Relaxed structures: Nb4B2SnS

In Nb4B2SnS, every S atom was replaced by O, Se or Te. Each began in the structure of Nb4B2SnS, and the atoms and the lattice relaxed within its symmetry.

Nb4B2SnS (P-6m2), relaxed in LDA (VASP):
{"group": "P-6m2", "cell": {"a": 3.286, "c": 12.569}, "sites": [["B", "2h", "1/3", "2/3", 0.2693], ["Nb", "2g", 0, 0, 0.1779], ["Nb", "2i", "2/3", "1/3", 0.3665], ["S", "1b", 0, 0, 0.5], ["Sn", "1e", "2/3", "1/3", 0]]}

Nb4B2SnS (P-6m2), relaxed in SOGGA (VASP):
{"group": "P-6m2", "cell": {"a": 3.287, "c": 12.646}, "sites": [["B", "2h", "1/3", "2/3", 0.27], ["Nb", "2g", 0, 0, 0.1785], ["Nb", "2i", "2/3", "1/3", 0.3671], ["S", "1b", 0, 0, 0.5], ["Sn", "1e", "2/3", "1/3", 0]]}

Nb4B2SnO (P-6m2), relaxed in PBEsol (our DFT code):
{"group": "P-6m2", "cell": {"a": 3.206, "c": 12.474}, "sites": [["B", "2h", "1/3", "2/3", 0.2833], ["Nb", "2g", 0, 0, 0.1874], ["Nb", "2i", "2/3", "1/3", 0.381], ["O", "1b", 0, 0, 0.5], ["Sn", "1e", "2/3", "1/3", 0]]}

Nb4B2SnO (P-6m2), relaxed in LDA (VASP):
{"group": "P-6m2", "cell": {"a": 3.187, "c": 12.381}, "sites": [["B", "2h", "1/3", "2/3", 0.2834], ["Nb", "2g", 0, 0, 0.1872], ["Nb", "2i", "2/3", "1/3", 0.3817], ["O", "1b", 0, 0, 0.5], ["Sn", "1e", "2/3", "1/3", 0]]}

Nb4B2SnO (P-6m2), relaxed in SOGGA (VASP):
{"group": "P-6m2", "cell": {"a": 3.192, "c": 12.463}, "sites": [["B", "2h", "1/3", "2/3", 0.2833], ["Nb", "2g", 0, 0, 0.187], ["Nb", "2i", "2/3", "1/3", 0.3811], ["O", "1b", 0, 0, 0.5], ["Sn", "1e", "2/3", "1/3", 0]]}

Nb4B2SnO (P-6m2), relaxed in HSE06 (our DFT code):
{"group": "P-6m2", "cell": {"a": 3.214, "c": 12.483}, "sites": [["B", "2h", "1/3", "2/3", 0.283], ["Nb", "2g", 0, 0, 0.1879], ["Nb", "2i", "2/3", "1/3", 0.3797], ["O", "1b", 0, 0, 0.5], ["Sn", "1e", "2/3", "1/3", 0]]}

Nb4B2SnSe (P-6m2), relaxed in LDA (VASP):
{"group": "P-6m2", "cell": {"a": 3.317, "c": 12.742}, "sites": [["B", "2h", "1/3", "2/3", 0.2635], ["Nb", "2g", 0, 0, 0.1736], ["Nb", "2i", "2/3", "1/3", 0.3573], ["Se", "1b", 0, 0, 0.5], ["Sn", "1e", "2/3", "1/3", 0]]}

Nb4B2SnSe (P-6m2), relaxed in SOGGA (VASP):
{"group": "P-6m2", "cell": {"a": 3.316, "c": 12.832}, "sites": [["B", "2h", "1/3", "2/3", 0.2641], ["Nb", "2g", 0, 0, 0.174], ["Nb", "2i", "2/3", "1/3", 0.3578], ["Se", "1b", 0, 0, 0.5], ["Sn", "1e", "2/3", "1/3", 0]]}

Nb4B2SnSe (P-6m2), relaxed in HSE06 (our DFT code):
{"group": "P-6m2", "cell": {"a": 3.352, "c": 12.804}, "sites": [["B", "2h", "1/3", "2/3", 0.264], ["Nb", "2g", 0, 0, 0.1752], ["Nb", "2i", "2/3", "1/3", 0.3568], ["Se", "1b", 0, 0, 0.5], ["Sn", "1e", "2/3", "1/3", 0]]}

Nb4B2SnTe (P-6m2), relaxed in PBEsol (our DFT code):
{"group": "P-6m2", "cell": {"a": 3.372, "c": 13.175}, "sites": [["B", "2h", "1/3", "2/3", 0.2549], ["Nb", "2g", 0, 0, 0.1674], ["Nb", "2i", "2/3", "1/3", 0.3444], ["Sn", "1e", "2/3", "1/3", 0], ["Te", "1b", 0, 0, 0.5]]}

Nb4B2SnTe (P-6m2), relaxed in LDA (VASP):
{"group": "P-6m2", "cell": {"a": 3.356, "c": 13.076}, "sites": [["B", "2h", "1/3", "2/3", 0.2545], ["Nb", "2g", 0, 0, 0.1668], ["Nb", "2i", "2/3", "1/3", 0.3441], ["Sn", "1e", "2/3", "1/3", 0], ["Te", "1b", 0, 0, 0.5]]}

Nb4B2SnTe (P-6m2), relaxed in SOGGA (VASP):
{"group": "P-6m2", "cell": {"a": 3.351, "c": 13.188}, "sites": [["B", "2h", "1/3", "2/3", 0.2551], ["Nb", "2g", 0, 0, 0.1673], ["Nb", "2i", "2/3", "1/3", 0.3449], ["Sn", "1e", "2/3", "1/3", 0], ["Te", "1b", 0, 0, 0.5]]}

Nb4B2SnTe (P-6m2), relaxed in HSE06 (our DFT code):
{"group": "P-6m2", "cell": {"a": 3.395, "c": 13.116}, "sites": [["B", "2h", "1/3", "2/3", 0.2554], ["Nb", "2g", 0, 0, 0.1688], ["Nb", "2i", "2/3", "1/3", 0.3441], ["Sn", "1e", "2/3", "1/3", 0], ["Te", "1b", 0, 0, 0.5]]}

Nb4B2SnSe (P-6m2), held on the lattice of Nb4B2SnS, relaxed in r2SCAN (our DFT code):
{"group": "P-6m2", "cell": {"a": 3.339, "c": 12.709}, "sites": [["B", "2h", "1/3", "2/3", 0.2632], ["Nb", "2g", 0, 0, 0.1733], ["Nb", "2i", "2/3", "1/3", 0.3565], ["Se", "1b", 0, 0, 0.5], ["Sn", "1e", "2/3", "1/3", 0]]}

Nb4B2SnSe (P-6m2), held on the lattice of Nb4B2SnS, relaxed in PBEsol (our DFT code):
{"group": "P-6m2", "cell": {"a": 3.302, "c": 12.662}, "sites": [["B", "2h", "1/3", "2/3", 0.2632], ["Nb", "2g", 0, 0, 0.1727], ["Nb", "2i", "2/3", "1/3", 0.3576], ["Se", "1b", 0, 0, 0.5], ["Sn", "1e", "2/3", "1/3", 0]]}

Nb4B2SnSe (P-6m2), held on the lattice of Nb4B2SnS, relaxed in LDA (VASP):
{"group": "P-6m2", "cell": {"a": 3.286, "c": 12.57}, "sites": [["B", "2h", "1/3", "2/3", 0.2628], ["Nb", "2g", 0, 0, 0.1722], ["Nb", "2i", "2/3", "1/3", 0.3575], ["Se", "1b", 0, 0, 0.5], ["Sn", "1e", "2/3", "1/3", 0]]}

Nb4B2SnSe (P-6m2), held on the lattice of Nb4B2SnS, relaxed in SOGGA (VASP):
{"group": "P-6m2", "cell": {"a": 3.286, "c": 12.648}, "sites": [["B", "2h", "1/3", "2/3", 0.2634], ["Nb", "2g", 0, 0, 0.1726], ["Nb", "2i", "2/3", "1/3", 0.358], ["Se", "1b", 0, 0, 0.5], ["Sn", "1e", "2/3", "1/3", 0]]}

Nb4B2SnSe (P-6m2), held on the lattice of Nb4B2SnS, relaxed in HSE06 (our DFT code):
{"group": "P-6m2", "cell": {"a": 3.317, "c": 12.651}, "sites": [["B", "2h", "1/3", "2/3", 0.2633], ["Nb", "2g", 0, 0, 0.1737], ["Nb", "2i", "2/3", "1/3", 0.3572], ["Se", "1b", 0, 0, 0.5], ["Sn", "1e", "2/3", "1/3", 0]]}
